Relaxed structures: InSe

In InSe, one In atom in 16 was replaced by Sr, Er or Lu. All runs used one cell of 32 atoms, in which the atoms and the lattice relaxed.

InSe (P63/mmc), relaxed in rev-vdW-DF2 (VASP):
{"group": "P6_3/mmc", "cell": {"a": 4.049, "c": 17.014}, "sites": [["In", "4f", "1/3", "2/3", 0.1676], ["Se", "4f", "1/3", "2/3", 0.5917]]}

Sr substituting for In in InSe (P63/mmc), 1 in 16, spin-polarized, relaxed in rev-vdW-DF2 (VASP):
{"group": "P3m1", "cell": {"a": 8.188, "c": 16.978}, "sites": [["In", "1a", 0, 0, 0.3662], ["In", "1c", "2/3", "1/3", 0.6664], ["In", "1c", "2/3", "1/3", 0.8313], ["In", "3d", 0.0012, 0.5006, 0.3295], ["In", "3d", 0.0097, 0.5049, 0.1622], ["In", "3d", 0.1669, 0.3337, 0.8326], ["In", "3d", 0.1673, 0.3347, 0.6671], ["Se", "1a", 0, 0, 0.5928], ["Se", "1a", 0, 0, 0.9068], ["Se", "1c", "2/3", "1/3", 0.095], ["Se", "1c", "2/3", "1/3", 0.404], ["Se", "3d", 0.1754, 0.3508, 0.0838], ["Se", "3d", 0.1784, 0.3568, 0.4151], ["Se", "3d", 0.5, 0, 0.5918], ["Se", "3d", 0.5007, 0.0015, 0.9065], ["Sr", "1a", 0, 0, 0.1715]]}

Sr substituting for In in InSe (P63/mmc), 1 in 16, spin-polarized, relaxed in r2SCAN+D3(BJ) (VASP):
{"group": "P3m1", "cell": {"a": 8.125, "c": 17.022}, "sites": [["In", "1a", 0, 0, 0.3693], ["In", "1c", "2/3", "1/3", 0.6675], ["In", "1c", "2/3", "1/3", 0.8308], ["In", "3d", 0.0005, 0.5002, 0.3283], ["In", "3d", 0.0101, 0.505, 0.1623], ["In", "3d", 0.1667, 0.3334, 0.8315], ["In", "3d", 0.1672, 0.3344, 0.6676], ["Se", "1a", 0, 0, 0.5943], ["Se", "1a", 0, 0, 0.9042], ["Se", "1c", "2/3", "1/3", 0.0973], ["Se", "1c", "2/3", "1/3", 0.4016], ["Se", "3d", 0.1746, 0.3493, 0.0863], ["Se", "3d", 0.1783, 0.3566, 0.4126], ["Se", "3d", 0.5002, 0.0004, 0.5942], ["Se", "3d", 0.5005, 0.001, 0.9038], ["Sr", "1a", 0, 0, 0.175]]}

Lu substituting for In in InSe (P63/mmc), 1 in 16, relaxed in rev-vdW-DF2 (VASP):
{"group": "P3m1", "cell": {"a": 8.16, "c": 16.784}, "sites": [["In", "1a", 0, 0, 0.3073], ["In", "1c", "2/3", "1/3", 0.6667], ["In", "1c", "2/3", "1/3", 0.833], ["In", "3d", 0.0047, 0.5023, 0.34], ["In", "3d", 0.1658, 0.3315, 0.67], ["In", "3d", 0.1673, 0.3346, 0.8374], ["In", "3d", 0.5025, 0.005, 0.1731], ["Lu", "1a", 0, 0, 0.1201], ["Se", "1a", 0, 0, 0.5933], ["Se", "1a", 0, 0, 0.9158], ["Se", "1c", "2/3", "1/3", 0.0927], ["Se", "1c", "2/3", "1/3", 0.4118], ["Se", "3d", 0.0029, 0.5015, 0.5937], ["Se", "3d", 0.1586, 0.3171, 0.4066], ["Se", "3d", 0.1828, 0.3656, 0.0873], ["Se", "3d", 0.5017, 0.0035, 0.9117]]}

Lu substituting for In in InSe (P63/mmc), 1 in 16, relaxed in r2SCAN+D3(BJ) (VASP):
{"group": "P3m1", "cell": {"a": 8.092, "c": 16.882}, "sites": [["In", "1a", 0, 0, 0.3147], ["In", "1c", "2/3", "1/3", 0.6676], ["In", "1c", "2/3", "1/3", 0.8321], ["In", "3d", 0.0049, 0.5025, 0.3383], ["In", "3d", 0.1661, 0.3323, 0.6695], ["In", "3d", 0.167, 0.334, 0.8348], ["In", "3d", 0.5013, 0.0026, 0.1732], ["Lu", "1a", 0, 0, 0.1312], ["Se", "1a", 0, 0, 0.5952], ["Se", "1a", 0, 0, 0.9104], ["Se", "1c", "2/3", "1/3", 0.0962], ["Se", "1c", "2/3", "1/3", 0.4081], ["Se", "3d", 0.0016, 0.5008, 0.5953], ["Se", "3d", 0.1612, 0.3223, 0.4064], ["Se", "3d", 0.1809, 0.3617, 0.0895], ["Se", "3d", 0.5011, 0.0022, 0.9078]]}

Lu substituting for In in InSe (P63/mmc), 1 in 16, relaxed in HSE06+D3(BJ) (VASP):
{"group": "P3m1", "cell": {"a": 8.026, "c": 16.322}, "sites": [["In", "1a", 0, 0, 0.3101], ["In", "1c", "2/3", "1/3", 0.6645], ["In", "1c", "2/3", "1/3", 0.833], ["In", "3d", 0.0039, 0.502, 0.3417], ["In", "3d", 0.1654, 0.3308, 0.6683], ["In", "3d", 0.1674, 0.3347, 0.8381], ["In", "3d", 0.5024, 0.0048, 0.1727], ["Lu", "1a", 0, 0, 0.1182], ["Se", "1a", 0, 0, 0.591], ["Se", "1a", 0, 0, 0.917], ["Se", "1c", "2/3", "1/3", 0.092], ["Se", "1c", "2/3", "1/3", 0.4142], ["Se", "3d", 0.0034, 0.5017, 0.5919], ["Se", "3d", 0.1588, 0.3175, 0.4088], ["Se", "3d", 0.1845, 0.3691, 0.0861], ["Se", "3d", 0.502, 0.0041, 0.9123]]}
